Relaxed structures: PbSO3

Films of PbSO3 with (010) faces were cut to different thicknesses. Each has the bulk's composition, and bare surfaces. The in-plane lattice was held at the bulk's, and all atoms relaxed.

The (010) surface of PbSO3 (P21/m), 5.3 Å film, relaxed in PBEsol (VASP):
10
Lattice="6.3161 0 0 -1.2272 4.3028 0 0 0 18.0808" pbc="T T F"
O 2.985 3.688 6.644
S 3.97 3.975 7.72
Pb 0.901 2.803 7.89
O 5.147 1.199 8.028
O 1.841 0.869 9.028
O 3.248 3.434 9.053
O -0.058 3.104 10.053
Pb 4.188 1.499 10.19
S 1.119 0.327 10.361
O 2.104 0.615 11.437

The (010) surface of PbSO3 (P21/m), 8.0 Å film, relaxed in PBEsol (VASP):
15
Lattice="6.3161 0 0 -1.2272 4.3028 0 0 0 20.7401" pbc="T T F"
O 2.896 3.832 6.576
S 3.993 3.952 7.615
Pb 1.096 2.815 7.885
O 5.339 1.123 8.006
O 3.273 3.326 8.904
O 1.854 0.735 9.147
S 1.025 0.264 10.37
Pb 4.261 1.437 10.37
O 0.058 3.037 10.37
O 1.854 0.735 11.593
O 3.273 3.326 11.836
O 5.339 1.123 12.734
Pb 1.096 2.815 12.855
S 3.993 3.952 13.125
O 2.896 3.832 14.164

The (010) surface of PbSO3 (P21/m), 10.6 Å film, relaxed in PBEsol (VASP):
20
Lattice="6.3161 0 0 -1.2272 4.3028 0 0 0 23.3993" pbc="T T F"
O 2.776 3.79 6.549
S 3.794 4.013 7.625
Pb 0.797 2.868 7.828
O 5.035 1.218 7.966
O 3.063 3.428 8.927
O 1.662 0.875 9.001
O -0.188 3.139 10.106
Pb 4.047 1.538 10.204
S 0.861 0.368 10.263
O 1.732 0.773 11.437
O 3.356 3.53 11.962
S 4.228 3.934 13.137
Pb 1.042 2.765 13.195
O 5.277 1.164 13.293
O 3.427 3.427 14.398
O 2.026 0.875 14.472
O 0.054 3.085 15.433
Pb 4.292 1.435 15.572
S 1.295 0.29 15.775
O 2.313 0.513 16.851
